Relaxed structures: CdSe

In CdSe, one Cd atom in 27 was replaced by Cr or Pt. All runs used one cell of 54 atoms, in which the atoms and the lattice relaxed.

Cr substituting for Cd in CdSe (Fm-3m), 1 in 27, spin-polarized, relaxed in r2SCAN:
{"group": "Fm-3m", "cell": {"a": 17.025}, "sites": [["Cd", "24e", 0, 0, 0.3349], ["Cd", "32f", 0.1671, 0.1671, 0.3329], ["Cd", "48h", 0, 0.1666, 0.1666], ["Cr", "4a", 0, 0, 0], ["Se", "4b", 0, 0, 0.5], ["Se", "24e", 0, 0, 0.1548], ["Se", "32f", 0.1664, 0.1664, 0.1664], ["Se", "48i", 0, 0.1661, 0.3339]]}

Cr substituting for Cd in CdSe (Fm-3m), 1 in 27, spin-polarized, relaxed in PBEsol:
{"group": "Fm-3m", "cell": {"a": 16.848}, "sites": [["Cd", "24e", 0, 0, 0.3345], ["Cd", "32f", 0.1671, 0.1671, 0.3329], ["Cd", "48h", 0, 0.1666, 0.1666], ["Cr", "4a", 0, 0, 0], ["Se", "4b", 0, 0, 0.5], ["Se", "24e", 0, 0, 0.1538], ["Se", "32f", 0.1664, 0.1664, 0.1664], ["Se", "48i", 0, 0.1661, 0.3339]]}

Cr substituting for Cd in CdSe (Fm-3m), 1 in 27, spin-polarized, relaxed in r2SCAN+rVV10:
{"group": "Fm-3m", "cell": {"a": 16.931}, "sites": [["Cd", "24e", 0, 0, 0.3346], ["Cd", "32f", 0.1671, 0.1671, 0.3329], ["Cd", "48h", 0, 0.1667, 0.1667], ["Cr", "4a", 0, 0, 0], ["Se", "4b", 0, 0, 0.5], ["Se", "24e", 0, 0, 0.1551], ["Se", "32f", 0.1664, 0.1664, 0.1664], ["Se", "48i", 0, 0.1661, 0.3339]]}

Pt substituting for Cd in CdSe (Fm-3m), 1 in 27, relaxed in r2SCAN:
{"group": "Fm-3m", "cell": {"a": 17.035}, "sites": [["Cd", "24e", 0, 0, 0.3358], ["Cd", "32f", 0.1673, 0.1673, 0.3327], ["Cd", "48h", 0, 0.1669, 0.1669], ["Pt", "4a", 0, 0, 0], ["Se", "4b", 0, 0, 0.5], ["Se", "24e", 0, 0, 0.1516], ["Se", "32f", 0.1664, 0.1664, 0.1664], ["Se", "48i", 0, 0.1659, 0.3341]]}

Pt substituting for Cd in CdSe (Fm-3m), 1 in 27, relaxed in PBEsol:
{"group": "Fm-3m", "cell": {"a": 16.867}, "sites": [["Cd", "24e", 0, 0, 0.3357], ["Cd", "32f", 0.1673, 0.1673, 0.3327], ["Cd", "48h", 0, 0.167, 0.167], ["Pt", "4a", 0, 0, 0], ["Se", "4b", 0, 0, 0.5], ["Se", "24e", 0, 0, 0.1514], ["Se", "32f", 0.1664, 0.1664, 0.1664], ["Se", "48i", 0, 0.1659, 0.3341]]}

Pt substituting for Cd in CdSe (Fm-3m), 1 in 27, relaxed in r2SCAN+rVV10:
{"group": "Fm-3m", "cell": {"a": 16.937}, "sites": [["Cd", "24e", 0, 0, 0.3352], ["Cd", "32f", 0.1672, 0.1672, 0.3328], ["Cd", "48h", 0, 0.167, 0.167], ["Pt", "4a", 0, 0, 0], ["Se", "4b", 0, 0, 0.5], ["Se", "24e", 0, 0, 0.1524], ["Se", "32f", 0.1664, 0.1664, 0.1664], ["Se", "48i", 0, 0.166, 0.334]]}
